Relaxed structures: In2YAlN4

In In2YAlN4, a fraction x of the Al atoms was replaced by Sc. Every composition used one cell of 16 atoms with 2 of these sites, and the atoms and the lattice relaxed.

In2YScN4 (P3m1), relaxed in PBEsol (Quantum ESPRESSO):
{"group": "P3m1", "cell": {"a": 3.594, "c": 11.178}, "sites": [["In", "1a", 0, 0, 0.2449], ["In", "1c", "2/3", "1/3", 0.9944], ["N", "1a", 0, 0, 0.4382], ["N", "1a", 0, 0, 0.939], ["N", "1c", "2/3", "1/3", 0.1892], ["N", "1c", "2/3", "1/3", 0.703], ["Sc", "1a", 0, 0, 0.7528], ["Y", "1c", "2/3", "1/3", 0.4985]]}
